Computed properties of Cr3Fe2Co2 (Cm)

Cr3Fe2Co2 was built from Mn3Fe2Co2 (Cm; itself made from Fe by substitution) by replacing Mn by Cr.

How was it computed?
VASP relaxed the cell in PBEsol, with PBE PAW potentials (Cr_pv, Fe, Co), a 500 eV cutoff, Gaussian smearing of 0.1 eV. That geometry also served for r2SCAN (VASP) and EV93 (VASP). A copy was also relaxed with the machine-learned potential PET-OMat-S.

Computing times, on virtual CPUs of a shared AMD EPYC server
Method | k-points | One run
PBEsol (VASP) | 15×9×9 | not given
EV93 (VASP) | 15×9×9 | not given
r2SCAN (VASP) | 15×9×9 | not given
PET-OMat-S | n/a | under 1 s on 1 CPU
PBEsol+DMFT (w2dynamics) | 14×10×10 | 27 min on 16 CPUs
One run is the wall time to compute the 7-atom cell from scratch, at fixed geometry with those k-points, plus any analysis of its bands, orbitals and charges, which differs between methods. DMFT's k-points and times are for primitive cells, which can have fewer atoms, and one run covers its bands and all the iterations of its loop.

EV93 is Engel and Vosko's GGA, whose exchange was fitted to atoms' potentials and not to energies. The density of states is a broadened average over interpolated bands, and can be 20% or more from the value at the Fermi level itself. The spins were started parallel, and another order may lie lower.

Where are the atoms?
The crystal is monoclinic (Cm). Its primitive cell in fractional coordinates:
a, b, c = 2.396, 3.918, 8.343 Å; α, β, γ = 103.58°, 96.72°, 90°
Cr 0.4342 0.1443 0.2886
Cr 0.8387 0.2854 0.5708
Cr 0.5988 0.8562 0.7125
Fe 0.7058 0.5711 0.1423
Fe 0.1496 0.7135 0.427
Co 0.9567 0.9995 0.9991
Co 0.3163 0.4299 0.8598

What is known of its stability?
At 0 K, PET-OMat-S finds no imaginary vibration in a supercell of 56 atoms. In PBEsol it is unstable against its elements.

What does the calculation predict?
Property | Method and value
Formation energy (eV/atom) | PBEsol gives 0.104, PET-OMat-S gives 0.114
Spin moment per atom (μB) | PBEsol gives 0.96, r2SCAN gives 1.22, EV93 gives 1.04
Volume per atom (Å³) | PBEsol gives 10.80, PET-OMat-S gives 11.29
Bulk modulus (GPa) | PET-OMat-S gives 170
Density of states at E_F (states/eV per atom) | PBEsol gives 1.19, r2SCAN gives 0.89, EV93 gives 1.11

It has no band gap in PBEsol, and the states at the Fermi level are mainly Cr d, Co d and Fe d. The force field MEAM has no result, as it relaxes the crystal to another structure. Dynamical mean-field theory (PBEsol+DMFT in w2dynamics; U = 7.3 eV and J = 0.88 eV on Co d; U = 4.5 eV and J = 0.7 eV on Cr d; U = 6.6 eV and J = 0.82 eV on Fe d) describes the paramagnet at 600 K. Such results depend on U and J. The paramagnet is a metal whose carriers scatter off the localised d electrons of Fe, so no mass enhancement is given. It has unscreened d moments of up to 1.6 μB.